Relaxed structures: NbWS2Se2

In a sheet of NbWS2Se2, a fraction x of the Se atoms was replaced by Te. Every composition used one cell of 12 atoms with 4 of these sites, and the atoms and the in-plane lattice relaxed.

A sheet of Nb2W2S4TeSe3, relaxed in PBEsol (VASP):
12
Lattice="0 -6.6241 0 5.751 3.312 0 0 0 16.2845" pbc="T T F"
Te 3.844 0 6.264
Se 0.94 -4.967 6.589
Se 3.864 -3.312 6.573
Se 0.94 -1.657 6.589
W 5.746 -3.312 8.27
Nb 2.899 -1.629 8.28
W 5.717 0 8.256
Nb 2.899 1.629 8.28
S 0.922 -4.953 9.746
S 0.922 -1.671 9.746
S 3.86 -3.312 9.762
S 3.87 0 9.778

A sheet of NbWS2TeSe, relaxed in PBEsol (VASP):
12
Lattice="-0.0039 -6.6811 0 5.8082 3.344 0 0 0 16.322" pbc="T T F"
Te 3.878 -3.345 6.32
Te 0.941 -5.004 6.414
Se 0.954 -1.667 6.626
Se 3.896 0.007 6.624
Nb 2.92 -1.691 8.32
W 5.791 0.05 8.312
Nb 2.947 1.697 8.332
W 5.772 3.3 8.298
S 0.918 -5.028 9.72
S 3.908 -3.335 9.804
S 0.941 -1.658 9.793
S 3.896 -0.007 9.8

A sheet of Nb2W2S4Te3Se, relaxed in PBEsol (VASP):
12
Lattice="0 -6.7562 0 5.8598 3.3781 0 0 0 16.3595" pbc="T T F"
Te 3.927 -3.383 6.406
Te 3.927 0.005 6.406
Te 0.961 -5.067 6.468
Se 0.966 -1.689 6.677
W 5.85 0.048 8.349
W 5.85 3.331 8.349
Nb 2.929 -1.689 8.373
Nb 2.962 1.689 8.385
S 0.922 -5.067 9.748
S 3.939 -3.37 9.8
S 0.941 -1.689 9.832
S 3.939 -0.008 9.8

A sheet of NbWS2Te2, relaxed in PBEsol (VASP):
12
Lattice="0 -6.8209 0 5.9175 3.4105 0 0 0 16.3969" pbc="T T F"
Te 0.972 -5.116 6.51
Te 3.964 -3.41 6.457
Te 0.972 -1.705 6.51
Te 3.964 0 6.457
W 5.89 -3.41 8.395
Nb 2.991 -1.705 8.423
W 5.89 0 8.395
Nb 2.991 1.705 8.423
S 0.945 -5.116 9.792
S 3.976 -3.41 9.835
S 0.945 -1.705 9.792
S 3.976 0 9.835
